Relaxed structures: In2SbI

Sheets with different numbers of (0001) layers were taken from layered In2SbI, stacked as in the bulk. Indices refer to the conventional cell of the ordered crystal (P63mc). Each sheet stands free in vacuum, and its atoms and in-plane lattice relaxed.

In2SbI (P63mc), relaxed in r2SCAN+D3(BJ) (VASP):
{"group": "P6_3mc", "cell": {"a": 4.573, "c": 17.836}, "sites": [["I", "2b", "1/3", "2/3", 0.916], ["In", "2b", "1/3", "2/3", 0.1552], ["In", "2b", "1/3", "2/3", 0.3216], ["Sb", "2b", "1/3", "2/3", 0.6073]]}

A sheet of In2SbI (P63mc), 1 layer, relaxed in r2SCAN+D3(BJ) (VASP):
4
Lattice="4.5806 0 0 -2.2903 3.9669 0 0 0 18.5595" pbc="T T F"
Sb 2.29 1.322 6.527
In 0 2.645 7.354
In 0 2.645 10.35
I 2.29 1.322 12.075

A sheet of In2SbI (P63mc), 1 layer, relaxed in PBE+D3(BJ) (VASP):
4
Lattice="4.5995 0 0 -2.2997 3.9833 0 0 0 18.5595" pbc="T T F"
Sb 2.3 1.328 6.497
In 0 2.656 7.354
In 0 2.656 10.364
I 2.3 1.328 12.091

A sheet of In2SbI (P63mc), 2 layers, relaxed in r2SCAN+D3(BJ) (VASP):
8
Lattice="4.5818 0 0 -2.2909 3.968 0 0 0 27.3408" pbc="T T F"
Sb 2.291 1.323 6.445
In 0 2.645 7.271
In 0 2.645 10.264
I 2.291 1.323 11.978
Sb 0 2.645 15.399
In 2.291 1.323 16.228
In 2.291 1.323 19.216
I 0 2.645 20.937

A sheet of In2SbI (P63mc), 2 layers, relaxed in PBE+D3(BJ) (VASP):
8
Lattice="4.6 0 0 -2.3 3.9837 0 0 0 27.3408" pbc="T T F"
Sb 2.3 1.328 6.485
In 0 2.656 7.341
In 0 2.656 10.35
I 2.3 1.328 12.064
Sb 0 2.656 15.292
In 2.3 1.328 16.157
In 2.3 1.328 19.163
I 0 2.656 20.886

A sheet of In2SbI (P63mc), 3 layers, relaxed in r2SCAN+D3(BJ) (VASP):
12
Lattice="4.5816 0 0 -2.2908 3.9678 0 0 0 36.1221" pbc="T T F"
Sb 2.291 1.323 6.367
In 0 2.645 7.197
In 0 2.645 10.19
I 2.291 1.323 11.901
Sb 0 2.645 15.317
In 2.291 1.323 16.148
In 2.291 1.323 19.131
I 0 2.645 20.838
Sb 2.291 1.323 24.255
In 0 2.645 25.085
In 0 2.645 28.073
I 2.291 1.323 29.794

A sheet of In2SbI (P63mc), 3 layers, relaxed in PBE+D3(BJ) (VASP):
12
Lattice="4.6002 0 0 -2.3001 3.9839 0 0 0 36.1221" pbc="T T F"
Sb 2.3 1.328 6.485
In 0 2.656 7.342
In 0 2.656 10.35
I 2.3 1.328 12.064
Sb 0 2.656 15.288
In 2.3 1.328 16.153
In 2.3 1.328 19.149
I 0 2.656 20.857
Sb 2.3 1.328 24.073
In 0 2.656 24.936
In 0 2.656 27.938
I 2.3 1.328 29.66
